BeCdSnO4 (P-42c)

This crystal was derived from BeCdGeO4 (I-4) by replacing Ge by Sn, then rearranging the Sn and Cd atoms into a pattern of space group P-42c.

Structure relaxed by HSE06 in the program VASP. Relaxed separately: r2SCAN (VASP) and the machine-learned potential MACE-MPA-0.

Computing times, on virtual CPUs of a shared Intel Xeon server
Method | k-points | One run
HSE06 (VASP) | 4×4×3 | 11 min on 16 CPUs
r2SCAN (VASP) | 5×5×4 | 4.2 min on 1 CPU
mTASK (VASP) | 5×5×4 | 17 min on 1 CPU
PBE0 (VASP) | 3×3×2 | 2.8 min on 8 CPUs
MACE-MPA-0 | n/a | under 1 s on 1 CPU
One run is the wall time to compute the 14-atom cell from scratch, at fixed geometry with those k-points, plus any analysis of its bands, orbitals and charges, which differs between methods. Semilocal runs correct the energies, forces and stresses of HSE06 (VASP) for a coarse k-mesh, and a single run's time leaves them out.

Property | HSE06 | r2SCAN | MACE-MPA-0
Band gap (eV) | 2.68 | 1.53 | n/a
Formation energy (eV/atom) | −1.723 | −1.845 | −1.794
Volume per atom (Å³) | 13.53 | 13.48 | 14.00
Bulk modulus (GPa) | n/a | n/a | 83
Harmonic-mean electron mass (m_e) | n/a | 0.279 | n/a
Harmonic-mean hole mass (m_e) | n/a | 1.38 | n/a

In HSE06 the gap is indirect; the valence edge is mainly O p; the conduction edge is mainly O s, Sn s and Cd s. PBE0 typically makes a semiconductor's gap 0.5 eV too wide. The hybrid PBE0 in the program VASP disagrees on the band gap, giving 3.39 eV.

At 0 K, MACE-MPA-0 finds no imaginary vibration in a supercell of 56 atoms. In HSE06 another ordering, of space group I-4, lies 35 meV/atom lower.

The crystal is tetragonal (P-42c). Its primitive cell in POSCAR format:
BeCdSnO4
1.0
0 4.9927 0
4.9927 0 0
0 0 -7.5995
Be O Sn Cd
2 8 2 2
Direct
0 0.5 0.75
0.5 0 0.25
0.8236 0.29 0.6315
0.29 0.8236 0.1315
0.1764 0.29 0.8685
0.71 0.8236 0.3685
0.71 0.1764 0.1315
0.1764 0.71 0.6315
0.29 0.1764 0.3685
0.8236 0.71 0.8685
0 0 0.5
0 0 0
0.5 0.5 0
0.5 0.5 0.5